Relaxed structures: In2NP

The outermost plane of P on both faces of a (100) film of In2NP was replaced by As or Sb. The film has 16 atoms in its cell. They relaxed, at the in-plane lattice that an earlier step gave it.

A (100) film of In2NP, about 8 Å thick (on the ordered crystal's own axes), relaxed in PBEsol (GPAW):
16
Lattice="7.7869 0 0 0 5.3322 0 0 0 18.7291" pbc="T T F"
P 2.804 3.925 6.01
N 6.949 4.146 6.726
In 5.009 4.876 6.762
In 0.888 5.301 6.905
In 2.696 2.643 8.248
P 4.915 1.444 8.392
N 0.885 1.461 8.444
In 7.004 2.866 8.417
In 0.783 0.2 10.312
P 2.872 4.11 10.337
N 6.902 4.127 10.285
In 5.091 5.309 10.481
In 6.899 2.634 11.824
N 0.838 1.48 12.003
In 2.778 2.21 11.967
P 4.983 1.258 12.719

A (100) film of In2NP, about 8 Å thick (on the ordered crystal's own axes), with As for the outermost P, relaxed in PBEsol (GPAW):
16
Lattice="7.7869 0 0 0 5.3322 0 0 0 19.7252" pbc="T T F"
As 2.801 3.891 6.369
N 6.961 4.142 7.225
In 5.034 4.895 7.245
In 0.88 5.322 7.393
In 2.696 2.638 8.737
P 4.917 1.44 8.904
N 0.882 1.463 8.945
In 7.004 2.87 8.919
In 0.783 0.204 10.806
P 2.87 4.106 10.821
N 6.905 4.129 10.78
In 5.091 5.304 10.988
In 6.907 2.656 12.332
N 0.826 1.476 12.5
In 2.753 2.228 12.481
As 4.986 1.225 13.356

A (100) film of In2NP, about 8 Å thick (on the ordered crystal's own axes), with Sb for the outermost P, relaxed in PBEsol (GPAW):
16
Lattice="7.7869 0 0 0 5.3322 0 0 0 19.7252" pbc="T T F"
Sb 2.802 3.841 6.118
N 6.986 4.132 7.229
In 5.086 4.93 7.217
In 0.866 0.031 7.369
In 2.698 2.624 8.718
P 4.922 1.43 8.93
N 0.877 1.464 8.948
In 7.004 2.877 8.929
In 0.783 0.211 10.796
P 2.865 4.096 10.795
N 6.91 4.131 10.777
In 5.089 5.29 11.008
In 6.921 2.697 12.356
N 0.801 1.466 12.496
In 2.701 2.264 12.509
Sb 4.985 1.174 13.608
